Relaxed structures: ZrTa2Ga9

Films of ZrTa2Ga9 with (100) faces were cut to different thicknesses. Each has the bulk's composition, and bare surfaces. Indices refer to the conventional cell of the ordered crystal (C2/m). On the tetragonal axes of the simpler crystal in which Zr and Ta aren't told apart, (100) is of the type {112}. The in-plane lattice was held at the bulk's, and all atoms relaxed.

The (100) surface of ZrTa2Ga9 (C2/m), 6.9 Å film, relaxed in PBEsol (GPAW):
12
Lattice="5.3894 0 0 0 5.1537 0 0 0 17.6445" pbc="T T F"
Ga 2.695 0.054 6.237
Ga 1.269 2.786 6.439
Ga 4.12 2.786 6.439
Ta 0 0.246 6.688
Ga 0 1.642 8.822
Zr 2.695 1.642 8.822
Ga 1.333 4.219 8.822
Ga 4.056 4.219 8.822
Ta 0 3.039 10.956
Ga 1.269 0.498 11.205
Ga 4.12 0.498 11.205
Ga 2.695 3.231 11.408

The (100) surface of ZrTa2Ga9 (C2/m), 13.8 Å film, relaxed in PBEsol (GPAW):
24
Lattice="5.3894 0 0 0 5.1537 0 0 0 24.5373" pbc="T T F"
Ga 2.695 0.088 6.224
Ga 1.261 2.843 6.412
Ga 4.129 2.843 6.412
Ta 0 0.301 6.741
Zr 2.695 1.632 8.686
Ga 0 1.823 8.837
Ga 1.348 4.253 8.808
Ga 4.041 4.253 8.808
Ga 1.339 0.466 11.119
Ga 4.05 0.466 11.119
Ga 2.695 3.03 11.089
Ta 0 3.056 11.165
Ga 1.355 1.885 13.418
Ga 4.034 1.885 13.418
Ta 2.695 4.448 13.372
Ga 0 4.474 13.449
Ga 2.695 0.528 15.701
Ga 1.347 3.251 15.729
Ga 4.043 3.251 15.729
Zr 0 0.718 15.851
Ta 2.695 2.049 17.796
Ga 1.434 4.661 18.125
Ga 3.955 4.661 18.125
Ga 0 2.263 18.314

The (100) surface of ZrTa2Ga9 (C2/m), 20.7 Å film, relaxed in PBEsol (GPAW):
36
Lattice="5.3894 0 0 0 5.1537 0 0 0 31.4301" pbc="T T F"
Ga 2.695 0.105 6.224
Ga 1.264 2.838 6.402
Ga 4.126 2.838 6.402
Ta 0 0.299 6.726
Zr 2.695 1.65 8.718
Ga 0 1.821 8.816
Ga 1.346 4.259 8.795
Ga 4.043 4.259 8.795
Ga 1.34 0.479 11.103
Ga 4.049 0.479 11.103
Ta 0 3.052 11.144
Ga 2.695 3.083 11.098
Ga 1.35 1.896 13.394
Ga 4.039 1.896 13.394
Ga 0 4.485 13.389
Ta 2.695 4.47 13.418
Zr 0 0.708 15.715
Ga 2.695 0.708 15.715
Ga 1.348 3.285 15.715
Ga 4.042 3.285 15.715
Ga 0 2.084 18.041
Ta 2.695 2.099 18.012
Ga 1.35 4.673 18.036
Ga 4.039 4.673 18.036
Ga 1.34 0.936 20.327
Ga 4.049 0.936 20.327
Ta 0 3.517 20.286
Ga 2.695 3.486 20.332
Ga 1.346 2.31 22.636
Ga 4.043 2.31 22.636
Ga 0 4.748 22.615
Zr 2.695 4.919 22.713
Ta 0 1.117 24.704
Ga 1.264 3.731 25.028
Ga 4.126 3.731 25.028
Ga 2.695 1.31 25.206
